Relaxed structures from a DFT study of interstitial N in HfO2 (Pca21)

They can include metastable forms and reference structures, such as a clean host or a free molecule. Learned potentials proposed many of the starting structures, and made any amorphous part.

A periodic cell (Hf32NO64, charge -3), relaxed in r2SCAN:
97
Lattice="10.4923 0 0 5.2462 -10.0601 0 5.2462 0 -10.1175" pbc="T T T"
Hf 18.5 -6.221 -10.089
Hf 15.868 -3.868 -10.097
Hf 10.574 -3.795 -10.102
Hf 8.01 -1.009 -10.097
Hf 10.862 -8.818 -9.987
Hf 13.283 -6.531 -9.96
N 12.864 -8.529 -9.664
O 14.671 -10.049 -8.857
O 19.789 -9.87 -8.876
O 11.859 -5.324 -8.889
O 11.949 -0.2 -8.864
O 17.135 -5.244 -8.838
O 14.52 -4.892 -8.842
O 9.246 -4.837 -8.835
O 6.539 -0.461 -8.76
O 16.39 -7.913 -8.302
O 8.518 -7.168 -8.252
O 11.216 -2.924 -8.277
O 8.591 -2.223 -8.307
O 13.822 -2.213 -8.307
O 5.889 -2.965 -8.237
O 11.033 -7.992 -7.996
O 13.798 -7.059 -7.935
Hf 12.918 -8.889 -7.623
Hf 18.211 -8.902 -7.616
Hf 10.294 -6.184 -7.559
Hf 7.682 -3.851 -7.588
Hf 12.96 -3.948 -7.625
Hf 10.357 -1.251 -7.557
Hf 5.05 -1.21 -7.566
Hf 15.595 -6.192 -7.526
O 14.335 -9.902 -6.366
O 11.735 -0.224 -6.355
O 9.073 -9.888 -6.35
O 6.477 -5.22 -6.281
O 11.727 -5.231 -6.32
O 9.09 -4.828 -6.317
O 14.354 -4.802 -6.28
O 6.454 -0.189 -6.288
O 7.187 -7.898 -5.836
O 7.179 -2.852 -5.782
O 12.418 -2.868 -5.802
O 9.804 -7.159 -5.735
O 15.089 -7.171 -5.703
O 4.553 -2.178 -5.728
O 9.798 -2.184 -5.74
O 12.456 -7.902 -5.624
Hf 15.907 -8.918 -5.138
Hf 10.689 -8.849 -5.059
Hf 8.048 -6.207 -5.056
Hf 8.028 -1.164 -5.055
Hf 13.3 -1.189 -5.066
Hf 13.356 -6.21 -4.996
Hf 5.433 -3.868 -4.993
Hf 10.697 -3.867 -5.037
O 9.295 -9.887 -3.849
O 14.534 -9.875 -3.84
O 6.737 -5.214 -3.764
O 11.944 -5.204 -3.77
O 9.317 -4.839 -3.795
O 6.668 -0.172 -3.784
O 11.907 -0.199 -3.825
O 14.593 -4.857 -3.738
O 16.413 -7.916 -3.46
O 8.64 -7.247 -3.348
O 5.97 -2.8 -3.282
O 3.319 -2.181 -3.259
O 11.191 -7.881 -3.201
O 13.851 -7.198 -3.151
O 11.199 -2.848 -3.248
O 8.567 -2.16 -3.238
Hf 7.639 -8.828 -2.585
Hf 5.062 -1.147 -2.553
Hf 12.941 -8.879 -2.522
Hf 10.291 -6.181 -2.514
Hf 12.954 -3.838 -2.465
Hf 10.303 -1.156 -2.536
Hf 5.195 -6.315 -2.388
Hf 7.684 -3.845 -2.444
O 9.093 -9.841 -1.352
O 6.855 -7.299 -1.404
O 6.239 -4.902 -1.352
O 14.289 -9.906 -1.326
O 9.028 -4.881 -1.262
O 6.43 -0.187 -1.267
O 1.191 -0.116 -1.304
O 11.649 -5.198 -1.246
O 3.731 -4.876 -1.214
O 4.485 -2.15 -0.764
O 12.399 -7.912 -0.689
O 9.804 -7.215 -0.716
O 1.886 -2.799 -0.693
O 7.149 -2.786 -0.668
O 9.783 -2.188 -0.738
O 4.528 -7.203 -0.556
Hf 10.634 -8.926 -0.004
Hf 8.067 -1.136 -0.009

A periodic cell (Hf32NO64, charge -1), relaxed in r2SCAN:
97
Lattice="10.4923 0 0 5.2462 -10.0601 0 5.2462 0 -10.1175" pbc="T T T"
Hf 15.923 -3.867 -10.116
Hf 10.641 -3.848 -10.095
Hf 13.27 -1.192 -10.109
Hf 10.58 -8.945 -10.033
N 12.352 -7.943 -9.958
Hf 13.32 -6.177 -9.99
O 14.508 -9.882 -8.883
O 11.878 -0.203 -8.873
O 19.717 -9.917 -8.829
O 11.882 -5.218 -8.797
O 17.166 -5.237 -8.85
O 9.278 -4.859 -8.844
O 14.546 -4.824 -8.827
O 6.585 -0.332 -8.839
O 16.425 -7.913 -8.293
O 8.567 -7.222 -8.319
O 5.938 -2.919 -8.27
O 11.199 -2.862 -8.29
O 8.57 -2.19 -8.332
O 13.807 -2.195 -8.286
O 13.821 -7.1 -8.068
O 11.037 -8.064 -7.986
Hf 12.909 -8.876 -7.659
Hf 18.181 -8.911 -7.594
Hf 10.317 -6.224 -7.551
Hf 7.704 -3.864 -7.583
Hf 12.944 -3.878 -7.554
Hf 5.08 -1.209 -7.574
Hf 10.3 -1.184 -7.602
Hf 15.596 -6.205 -7.546
O 14.32 -9.879 -6.364
O 11.715 -0.226 -6.362
O 9.091 -9.896 -6.333
O 6.482 -5.232 -6.295
O 11.71 -5.246 -6.289
O 9.091 -4.86 -6.323
O 14.348 -4.829 -6.285
O 6.486 -0.23 -6.321
O 7.194 -7.926 -5.799
O 7.186 -2.88 -5.764
O 12.416 -2.892 -5.759
O 4.564 -2.204 -5.76
O 9.798 -2.189 -5.785
O 12.47 -7.934 -5.711
O 9.805 -7.188 -5.742
O 15.091 -7.185 -5.725
Hf 10.706 -8.886 -5.101
Hf 15.903 -8.917 -5.108
Hf 8.05 -1.178 -5.069
Hf 13.311 -1.215 -5.089
Hf 8.061 -6.232 -5.05
Hf 13.329 -6.233 -5.034
Hf 5.439 -3.887 -5.026
Hf 10.669 -3.877 -5.033
O 11.89 -0.273 -3.854
O 9.316 -9.918 -3.846
O 14.541 -9.893 -3.812
O 6.705 -5.243 -3.758
O 11.935 -5.236 -3.776
O 9.3 -4.87 -3.791
O 14.581 -4.882 -3.756
O 6.673 -0.207 -3.8
O 5.963 -7.925 -3.372
O 8.64 -7.263 -3.331
O 3.331 -2.192 -3.255
O 11.204 -7.909 -3.233
O 13.845 -7.218 -3.213
O 5.965 -2.866 -3.241
O 11.194 -2.888 -3.226
O 8.584 -2.189 -3.241
Hf 7.734 -8.968 -2.7
Hf 12.943 -8.898 -2.537
Hf 5.151 -6.278 -2.49
Hf 10.318 -6.223 -2.507
Hf 7.708 -3.873 -2.496
Hf 12.965 -3.882 -2.514
Hf 5.088 -1.191 -2.538
Hf 10.321 -1.188 -2.522
O 14.291 -9.914 -1.28
O 9.062 -9.848 -1.31
O 11.722 -5.232 -1.256
O 9.117 -4.814 -1.274
O 6.438 -0.197 -1.275
O 1.213 -0.107 -1.296
O 7.274 -7.611 -1.247
O 6.427 -5.152 -1.227
O 3.831 -4.854 -1.243
O 12.423 -7.912 -0.711
O 4.556 -7.237 -0.718
O 9.828 -7.173 -0.656
O 7.163 -2.853 -0.706
O 1.914 -2.841 -0.726
O 4.532 -2.161 -0.726
O 9.806 -2.161 -0.69
Hf 10.659 -8.889 -0.01
Hf 13.298 -6.217 0.001
Hf 2.771 -1.134 -0.024

A periodic cell (Hf32NO64, charge +1), relaxed in r2SCAN:
97
Lattice="10.4923 0 0 5.2462 -10.0601 0 5.2462 0 -10.1175" pbc="T T T"
Hf 10.667 -3.869 -10.096
Hf 8.046 -1.171 -10.11
O 19.757 -9.925 -8.924
O 9.246 -4.861 -8.854
O 11.88 -0.258 -8.863
O 6.637 -0.034 -8.889
O 14.551 -9.876 -8.841
O 17.18 -5.26 -8.846
O 11.944 -5.218 -8.798
O 14.558 -4.861 -8.847
N 10.319 -7.592 -8.716
O 8.864 -7.409 -8.353
O 16.544 -7.879 -8.322
O 13.779 -7.23 -8.291
O 11.176 -2.917 -8.256
O 5.962 -2.836 -8.335
O 13.827 -2.171 -8.314
O 8.556 -2.147 -8.286
Hf 18.149 -9.025 -7.58
Hf 15.583 -6.211 -7.584
Hf 7.675 -3.85 -7.595
Hf 13.001 -3.836 -7.562
Hf 10.321 -1.212 -7.583
Hf 5.096 -1.147 -7.607
Hf 13.021 -8.939 -7.525
O 11.004 -7.974 -7.544
Hf 10.378 -5.963 -7.405
O 9.115 -9.858 -6.345
O 14.364 -9.89 -6.324
O 6.467 -5.217 -6.33
O 9.075 -4.774 -6.298
O 14.368 -4.839 -6.325
O 6.51 -0.24 -6.329
O 11.725 -0.204 -6.338
O 11.785 -5.153 -6.242
O 7.211 -7.89 -5.819
O 15.071 -7.205 -5.794
O 7.176 -2.868 -5.778
O 12.435 -2.83 -5.754
O 4.561 -2.165 -5.806
O 12.509 -7.942 -5.664
O 9.811 -2.152 -5.739
O 9.823 -7.051 -5.566
Hf 15.938 -8.886 -5.055
Hf 10.695 -8.841 -5.093
Hf 5.436 -3.842 -5.059
Hf 8.031 -6.203 -5.013
Hf 13.328 -6.196 -5.035
Hf 10.69 -3.81 -4.984
Hf 8.036 -1.18 -5.049
Hf 13.333 -1.168 -5.046
O 14.538 -9.865 -3.821
O 9.304 -9.842 -3.804
O 6.66 -5.203 -3.78
O 11.924 -5.214 -3.762
O 9.28 -4.813 -3.766
O 14.543 -4.826 -3.794
O 6.66 -0.174 -3.803
O 11.924 -0.182 -3.824
O 5.966 -7.898 -3.265
O 13.83 -7.187 -3.282
O 11.185 -7.892 -3.225
O 8.536 -7.17 -3.178
O 11.224 -2.863 -3.22
O 5.961 -2.844 -3.245
O 3.345 -2.157 -3.247
O 8.571 -2.183 -3.247
Hf 12.931 -8.855 -2.559
Hf 10.311 -1.191 -2.58
Hf 7.717 -8.896 -2.53
Hf 5.083 -6.208 -2.549
Hf 10.312 -6.203 -2.532
Hf 7.697 -3.865 -2.511
Hf 12.972 -3.845 -2.521
Hf 5.09 -1.16 -2.53
O 9.083 -9.87 -1.257
O 14.301 -9.933 -1.339
O 11.72 -5.235 -1.258
O 3.849 -4.846 -1.271
O 1.243 -0.269 -1.328
O 6.463 -0.192 -1.268
O 6.445 -5.245 -1.237
O 9.081 -4.849 -1.25
O 4.428 -7.278 -0.896
O 7.097 -7.905 -0.692
O 12.402 -7.892 -0.721
O 9.775 -7.213 -0.7
O 1.946 -2.882 -0.693
O 7.157 -2.891 -0.696
O 4.547 -2.174 -0.699
O 9.792 -2.188 -0.741
Hf 5.324 -8.985 -0.218
Hf 13.283 -6.174 -0.073
Hf 10.673 -8.895 -0.008
Hf 8.035 -6.222 0.001
Hf 10.667 -3.86 -0.005
Hf 8.038 -1.211 -0.023

A periodic cell (Hf32NO64, charge +3), relaxed in r2SCAN:
97
Lattice="10.4923 0 0 5.2462 -10.0601 0 5.2462 0 -10.1175" pbc="T T T"
Hf 18.543 -6.236 -10.113
Hf 10.583 -3.821 -10.089
Hf 8.066 -1.179 -10.1
Hf 13.296 -1.226 -10.112
Hf 15.993 -9.038 -10.049
Hf 10.565 -8.942 -10.02
N 14.055 -7.924 -9.979
O 17.172 -5.231 -8.861
O 9.283 -4.89 -8.851
O 14.515 -4.815 -8.854
O 14.536 -9.987 -8.775
O 19.758 -9.908 -8.83
O 11.875 -5.171 -8.805
O 6.642 -0.233 -8.842
O 11.917 -0.201 -8.838
O 13.762 -7.332 -8.717
O 11.213 -7.915 -8.29
O 16.411 -7.899 -8.297
O 8.582 -7.253 -8.324
O 5.946 -2.895 -8.284
O 11.174 -2.854 -8.3
O 8.573 -2.239 -8.343
O 13.799 -2.173 -8.277
Hf 10.303 -6.234 -7.558
Hf 15.651 -6.164 -7.581
Hf 7.712 -3.872 -7.571
Hf 5.047 -1.231 -7.565
Hf 12.875 -9.031 -7.502
Hf 18.174 -8.892 -7.541
Hf 12.913 -3.81 -7.52
Hf 10.304 -1.224 -7.516
O 14.318 -4.878 -6.352
O 9.066 -9.881 -6.314
O 14.284 -9.91 -6.262
O 6.444 -5.243 -6.326
O 11.692 -5.229 -6.308
O 9.062 -4.874 -6.325
O 6.435 -0.216 -6.31
O 11.667 -0.181 -6.301
O 14.969 -7.257 -5.915
O 7.138 -7.894 -5.751
O 12.381 -7.886 -5.823
O 9.765 -7.212 -5.759
O 7.156 -2.882 -5.754
O 12.376 -2.85 -5.766
O 4.509 -2.195 -5.777
O 9.745 -2.203 -5.756
Hf 13.28 -6.215 -5.073
Hf 5.402 -3.864 -5.059
Hf 10.644 -3.861 -5.056
Hf 13.271 -1.176 -5.059
Hf 10.653 -8.877 -5.046
Hf 15.876 -8.887 -5.041
Hf 8.029 -6.218 -5.034
Hf 8.026 -1.205 -4.999
O 9.257 -9.859 -3.81
O 14.538 -9.876 -3.755
O 6.635 -5.22 -3.804
O 11.886 -5.227 -3.801
O 9.256 -4.828 -3.826
O 14.5 -4.845 -3.815
O 6.64 -0.169 -3.786
O 11.894 -0.211 -3.792
O 13.839 -7.235 -3.291
O 5.949 -2.845 -3.264
O 3.325 -2.167 -3.254
O 6 -7.877 -3.221
O 11.193 -7.872 -3.236
O 8.606 -7.182 -3.196
O 11.178 -2.867 -3.232
O 8.578 -2.138 -3.192
Hf 7.743 -8.935 -2.62
Hf 5.044 -6.211 -2.554
Hf 10.362 -6.13 -2.623
Hf 7.669 -3.811 -2.59
Hf 12.944 -8.901 -2.515
Hf 12.939 -3.847 -2.54
Hf 5.065 -1.167 -2.549
Hf 10.347 -1.151 -2.489
O 9.114 -9.876 -1.289
O 11.686 -5.254 -1.258
O 6.411 -5.187 -1.296
O 3.805 -4.866 -1.268
O 9.15 -4.718 -1.345
O 6.49 -0.281 -1.258
O 14.311 -9.872 -1.233
O 1.233 -0.026 -1.245
O 12.378 -7.917 -0.715
O 4.63 -7.227 -0.722
O 1.925 -2.835 -0.743
O 4.546 -2.164 -0.741
O 9.837 -2.118 -0.66
O 7.596 -7.772 -0.598
O 7.213 -2.976 -0.647
O 9.762 -7.051 -0.478
Hf 7.955 -5.716 -0.052
Hf 10.722 -3.819 -0.003

A periodic cell (Hf32NO64, charge -2, atomic moments summing to 0.8 μB), relaxed in r2SCAN:
97
Lattice="10.4923 0 0 5.2462 -10.0601 0 5.2462 0 -10.1175" pbc="T T T"
Hf 18.502 -6.215 -10.086
Hf 15.883 -3.86 -10.097
Hf 10.595 -3.805 -10.093
Hf 10.772 -8.852 -10.008
Hf 13.3 -6.416 -9.975
N 12.834 -8.457 -9.82
O 19.779 -9.876 -8.866
O 11.871 -5.297 -8.856
O 11.916 -0.201 -8.864
O 14.593 -9.958 -8.847
O 17.141 -5.23 -8.833
O 14.525 -4.877 -8.832
O 9.254 -4.833 -8.829
O 6.569 -0.384 -8.768
O 16.404 -7.905 -8.305
O 8.524 -7.174 -8.259
O 5.903 -2.933 -8.253
O 11.204 -2.902 -8.271
O 8.578 -2.198 -8.318
O 13.813 -2.201 -8.3
O 11.039 -7.986 -8.041
O 13.811 -7.1 -8.018
Hf 12.893 -8.881 -7.612
Hf 18.193 -8.897 -7.606
Hf 10.293 -6.184 -7.552
Hf 12.948 -3.918 -7.595
Hf 7.685 -3.844 -7.58
Hf 5.051 -1.204 -7.562
Hf 10.325 -1.22 -7.572
Hf 15.598 -6.194 -7.529
O 14.309 -9.89 -6.359
O 11.716 -0.217 -6.352
O 9.067 -9.886 -6.342
O 6.471 -5.217 -6.278
O 11.715 -5.231 -6.304
O 9.083 -4.831 -6.307
O 14.342 -4.816 -6.276
O 6.447 -0.185 -6.294
O 7.18 -7.898 -5.823
O 7.173 -2.852 -5.776
O 12.419 -2.872 -5.787
O 9.794 -2.177 -5.753
O 12.454 -7.903 -5.688
O 9.802 -7.168 -5.739
O 15.077 -7.18 -5.718
O 4.555 -2.183 -5.735
Hf 10.681 -8.856 -5.058
Hf 15.902 -8.913 -5.122
Hf 8.03 -1.168 -5.053
Hf 13.298 -1.193 -5.069
Hf 8.049 -6.213 -5.046
Hf 13.343 -6.213 -4.999
Hf 5.431 -3.873 -4.995
Hf 10.687 -3.862 -5.033
O 9.294 -9.89 -3.841
O 14.532 -9.878 -3.826
O 11.944 -5.208 -3.765
O 9.311 -4.841 -3.78
O 6.665 -0.18 -3.786
O 11.906 -0.209 -3.826
O 6.726 -5.23 -3.75
O 14.598 -4.877 -3.73
O 5.926 -7.917 -3.423
O 8.638 -7.254 -3.333
O 5.968 -2.833 -3.259
O 3.328 -2.184 -3.257
O 11.205 -7.883 -3.222
O 13.846 -7.205 -3.166
O 11.2 -2.854 -3.242
O 8.564 -2.166 -3.237
Hf 7.667 -8.874 -2.595
Hf 5.074 -1.16 -2.55
Hf 12.947 -8.888 -2.519
Hf 10.304 -6.193 -2.511
Hf 7.692 -3.856 -2.453
Hf 12.958 -3.846 -2.473
Hf 10.305 -1.167 -2.535
Hf 5.179 -6.306 -2.407
O 9.109 -9.86 -1.352
O 14.314 -9.89 -1.296
O 6.911 -7.395 -1.343
O 6.304 -4.989 -1.296
O 6.448 -0.191 -1.267
O 1.194 -0.145 -1.298
O 11.666 -5.198 -1.243
O 3.76 -4.871 -1.216
O 9.034 -4.891 -1.244
O 12.41 -7.908 -0.696
O 9.825 -7.2 -0.709
O 1.897 -2.807 -0.693
O 7.149 -2.804 -0.675
O 9.779 -2.188 -0.732
O 4.5 -2.149 -0.746
O 4.529 -7.206 -0.581
Hf 10.644 -8.912 -0.007
Hf 8.056 -1.149 -0.002
Hf 2.768 -1.039 -0.002

A periodic cell (Hf32NO64, atomic moments summing to 0.8 μB), relaxed in r2SCAN:
97
Lattice="10.4923 0 0 5.2462 -10.0601 0 5.2462 0 -10.1175" pbc="T T T"
N 12.393 -7.936 -10.097
Hf 18.55 -6.222 -10.106
Hf 10.645 -3.854 -10.099
Hf 15.947 -3.854 -10.116
Hf 13.255 -1.208 -10.098
Hf 10.534 -8.994 -10.038
Hf 13.371 -6.095 -9.988
O 14.493 -9.854 -8.878
O 17.177 -5.231 -8.85
O 6.598 -0.277 -8.851
O 11.874 -0.203 -8.865
O 19.712 -9.931 -8.815
O 11.897 -5.219 -8.81
O 9.286 -4.858 -8.842
O 14.564 -4.815 -8.819
O 16.432 -7.913 -8.285
O 8.564 -7.226 -8.311
O 5.955 -2.899 -8.282
O 11.196 -2.862 -8.292
O 8.568 -2.179 -8.335
O 13.805 -2.198 -8.275
O 11.072 -8.013 -8.096
O 13.826 -7.125 -8.113
Hf 12.911 -8.877 -7.607
Hf 18.175 -8.911 -7.578
Hf 10.315 -6.224 -7.558
Hf 7.71 -3.864 -7.579
Hf 5.079 -1.217 -7.565
Hf 10.296 -1.181 -7.601
Hf 15.599 -6.214 -7.543
Hf 12.935 -3.87 -7.539
O 11.703 -0.222 -6.353
O 9.086 -9.898 -6.326
O 14.313 -9.883 -6.344
O 6.479 -5.234 -6.3
O 11.703 -5.248 -6.292
O 9.086 -4.86 -6.314
O 14.34 -4.842 -6.29
O 6.471 -0.218 -6.32
O 7.182 -7.933 -5.775
O 9.8 -7.206 -5.765
O 7.176 -2.878 -5.765
O 12.405 -2.899 -5.753
O 4.556 -2.211 -5.769
O 9.79 -2.192 -5.786
O 12.449 -7.928 -5.725
O 15.076 -7.193 -5.724
Hf 10.688 -8.892 -5.078
Hf 15.894 -8.918 -5.087
Hf 8.045 -1.188 -5.057
Hf 13.306 -1.227 -5.095
Hf 8.062 -6.238 -5.049
Hf 13.313 -6.227 -5.035
Hf 5.436 -3.89 -5.035
Hf 10.655 -3.881 -5.033
O 11.883 -0.284 -3.857
O 9.304 -9.931 -3.844
O 14.534 -9.895 -3.793
O 6.683 -5.256 -3.767
O 11.918 -5.244 -3.776
O 9.286 -4.879 -3.782
O 14.558 -4.872 -3.766
O 6.665 -0.212 -3.795
O 5.964 -7.93 -3.326
O 8.65 -7.281 -3.336
O 3.328 -2.193 -3.254
O 11.206 -7.916 -3.226
O 13.84 -7.219 -3.209
O 5.961 -2.876 -3.241
O 11.186 -2.895 -3.222
O 8.581 -2.193 -3.236
Hf 7.733 -8.996 -2.73
Hf 12.941 -8.906 -2.53
Hf 5.121 -6.249 -2.513
Hf 10.326 -6.227 -2.504
Hf 7.699 -3.882 -2.509
Hf 12.957 -3.883 -2.521
Hf 5.085 -1.2 -2.532
Hf 10.315 -1.201 -2.516
O 14.288 -9.914 -1.256
O 9.052 -9.842 -1.31
O 11.73 -5.23 -1.255
O 9.128 -4.801 -1.268
O 6.437 -0.202 -1.269
O 1.204 -0.076 -1.304
O 7.375 -7.561 -1.247
O 6.439 -5.172 -1.238
O 3.837 -4.866 -1.248
O 12.439 -7.914 -0.704
O 4.613 -7.243 -0.697
O 7.167 -2.87 -0.707
O 1.917 -2.83 -0.737
O 4.537 -2.161 -0.72
O 9.812 -2.149 -0.675
O 9.843 -7.161 -0.634
Hf 10.67 -8.887 -0.001
Hf 2.783 -1.139 -0.017

A periodic cell (Hf32NO64, charge +2, atomic moments summing to 0.8 μB), relaxed in r2SCAN:
97
Lattice="10.4923 0 0 5.2462 -10.0601 0 5.2462 0 -10.1175" pbc="T T T"
Hf 10.663 -3.869 -10.105
Hf 8.048 -1.172 -10.116
O 19.741 -9.932 -8.937
O 17.169 -5.261 -8.851
O 11.866 -0.276 -8.865
O 6.633 -0.01 -8.9
O 14.555 -9.88 -8.842
O 11.902 -5.275 -8.789
O 9.225 -4.884 -8.849
O 14.539 -4.859 -8.848
N 10.246 -7.826 -8.634
O 16.556 -7.874 -8.324
O 8.958 -7.41 -8.281
O 13.783 -7.237 -8.298
O 5.952 -2.832 -8.344
O 13.817 -2.171 -8.314
O 8.552 -2.148 -8.288
O 11.16 -2.954 -8.25
Hf 18.111 -9.046 -7.565
O 11.022 -7.919 -7.56
Hf 15.576 -6.207 -7.579
Hf 7.648 -3.835 -7.598
Hf 12.999 -3.84 -7.566
Hf 5.088 -1.152 -7.609
Hf 10.319 -1.231 -7.586
Hf 13.059 -8.951 -7.527
Hf 10.357 -5.867 -7.376
O 9.124 -9.837 -6.355
O 14.375 -9.897 -6.326
O 6.464 -5.212 -6.331
O 14.357 -4.844 -6.322
O 9.074 -4.739 -6.292
O 6.501 -0.208 -6.347
O 11.726 -0.203 -6.343
O 11.773 -5.131 -6.227
O 7.21 -7.886 -5.818
O 15.071 -7.207 -5.791
O 7.165 -2.857 -5.789
O 12.44 -2.821 -5.761
O 4.566 -2.158 -5.812
O 12.508 -7.926 -5.678
O 9.812 -2.144 -5.736
O 9.828 -7.029 -5.588
Hf 10.697 -8.832 -5.082
Hf 5.431 -3.839 -5.053
Hf 8.03 -1.179 -5.053
Hf 13.342 -1.166 -5.051
Hf 15.935 -8.881 -5.045
Hf 8.029 -6.203 -5.005
Hf 13.33 -6.197 -5.017
Hf 10.695 -3.783 -4.96
O 14.53 -9.861 -3.83
O 9.308 -9.84 -3.807
O 6.66 -5.206 -3.775
O 11.933 -5.205 -3.758
O 9.282 -4.813 -3.768
O 14.553 -4.83 -3.789
O 6.654 -0.174 -3.812
O 11.925 -0.182 -3.834
O 13.838 -7.186 -3.253
O 3.353 -2.155 -3.259
O 8.571 -2.182 -3.257
O 5.962 -7.909 -3.245
O 11.191 -7.886 -3.232
O 8.541 -7.175 -3.192
O 11.232 -2.857 -3.209
O 5.967 -2.843 -3.246
Hf 12.929 -8.864 -2.566
Hf 10.305 -1.19 -2.594
Hf 7.731 -8.903 -2.543
Hf 5.094 -6.206 -2.536
Hf 10.311 -6.2 -2.538
Hf 7.7 -3.864 -2.511
Hf 12.982 -3.834 -2.523
Hf 5.093 -1.161 -2.533
O 14.314 -9.924 -1.354
O 9.089 -9.872 -1.259
O 11.721 -5.233 -1.265
O 3.851 -4.837 -1.272
O 9.086 -4.85 -1.253
O 1.255 -0.287 -1.345
O 6.472 -0.19 -1.274
O 6.454 -5.242 -1.233
O 4.461 -7.248 -0.829
O 9.785 -2.185 -0.752
O 7.107 -7.91 -0.704
O 12.418 -7.896 -0.716
O 9.78 -7.215 -0.707
O 1.944 -2.888 -0.687
O 7.151 -2.897 -0.688
O 4.545 -2.176 -0.703
Hf 5.354 -9.003 -0.266
Hf 13.254 -6.154 -0.103
Hf 10.677 -8.897 -0.013
Hf 8.044 -6.227 -0.004
Hf 10.658 -3.856 -0.014
Hf 8.036 -1.209 -0.031

A periodic cell (Hf32NO64, atomic moments summing to 0.7 μB), relaxed in r2SCAN:
97
Lattice="10.4923 0 0 5.2462 -10.0601 0 5.2462 0 -10.1175" pbc="T T T"
Hf 13.242 -6.237 -10.105
Hf 18.544 -6.215 -10.096
Hf 10.672 -3.867 -10.103
Hf 15.906 -3.87 -10.116
Hf 8.049 -1.181 -10.107
O 19.797 -9.841 -8.908
O 9.248 -4.783 -8.854
O 11.923 -0.19 -8.864
O 6.67 -0.05 -8.887
O 14.564 -9.888 -8.843
N 10.904 -7.539 -8.843
O 17.138 -5.216 -8.849
O 11.945 -5.142 -8.826
O 14.537 -4.85 -8.842
O 16.423 -7.898 -8.3
O 13.756 -7.224 -8.294
O 11.201 -2.853 -8.296
O 5.959 -2.812 -8.333
O 8.556 -2.132 -8.267
O 13.831 -2.148 -8.313
O 8.521 -7.148 -8.225
Hf 18.191 -8.876 -7.597
O 11.227 -7.913 -7.578
Hf 15.564 -6.202 -7.586
Hf 7.667 -3.836 -7.593
Hf 12.978 -3.833 -7.568
Hf 10.359 -1.19 -7.577
Hf 5.09 -1.124 -7.614
Hf 13.075 -8.962 -7.515
Hf 10.267 -6.066 -7.473
O 9.117 -9.838 -6.352
O 14.384 -9.908 -6.301
O 6.442 -5.217 -6.326
O 11.725 -5.198 -6.284
O 9.049 -4.788 -6.294
O 14.334 -4.842 -6.317
O 6.511 -0.237 -6.328
O 11.735 -0.19 -6.339
O 7.184 -7.897 -5.761
O 15.049 -7.214 -5.795
O 7.161 -2.873 -5.763
O 12.418 -2.845 -5.763
O 4.553 -2.165 -5.812
O 9.81 -2.174 -5.75
O 12.528 -7.99 -5.589
O 9.799 -7.124 -5.637
Hf 10.701 -8.869 -5.064
Hf 15.934 -8.896 -5.056
Hf 5.414 -3.851 -5.054
Hf 13.319 -1.168 -5.075
Hf 8.029 -6.203 -5.027
Hf 13.301 -6.211 -5.036
Hf 10.679 -3.85 -5.014
Hf 8.043 -1.198 -5.044
O 9.304 -9.875 -3.814
O 14.531 -9.884 -3.808
O 6.654 -5.223 -3.782
O 11.914 -5.234 -3.769
O 9.281 -4.838 -3.769
O 14.533 -4.846 -3.79
O 6.657 -0.204 -3.792
O 11.914 -0.208 -3.831
O 5.946 -7.92 -3.254
O 13.816 -7.194 -3.256
O 3.333 -2.179 -3.259
O 8.569 -2.204 -3.256
O 11.169 -7.912 -3.201
O 8.554 -7.193 -3.22
O 5.947 -2.866 -3.241
O 11.21 -2.889 -3.224
Hf 7.723 -8.909 -2.566
Hf 10.309 -1.214 -2.573
Hf 12.931 -8.876 -2.549
Hf 5.063 -6.225 -2.53
Hf 10.307 -6.211 -2.507
Hf 7.689 -3.878 -2.513
Hf 12.963 -3.87 -2.508
Hf 5.08 -1.178 -2.525
O 9.082 -9.877 -1.265
O 14.297 -9.934 -1.33
O 11.702 -5.234 -1.251
O 3.843 -4.863 -1.254
O 1.254 -0.288 -1.335
O 6.454 -0.195 -1.269
O 6.44 -5.246 -1.242
O 9.057 -4.858 -1.244
O 7.158 -7.914 -0.808
O 4.457 -7.281 -0.847
O 12.406 -7.901 -0.701
O 9.773 -7.202 -0.689
O 1.941 -2.885 -0.692
O 7.158 -2.862 -0.721
O 4.541 -2.175 -0.706
O 9.793 -2.183 -0.734
Hf 5.387 -8.985 -0.22
Hf 10.671 -8.889 -0.006
Hf 8.034 -1.186 -0.008
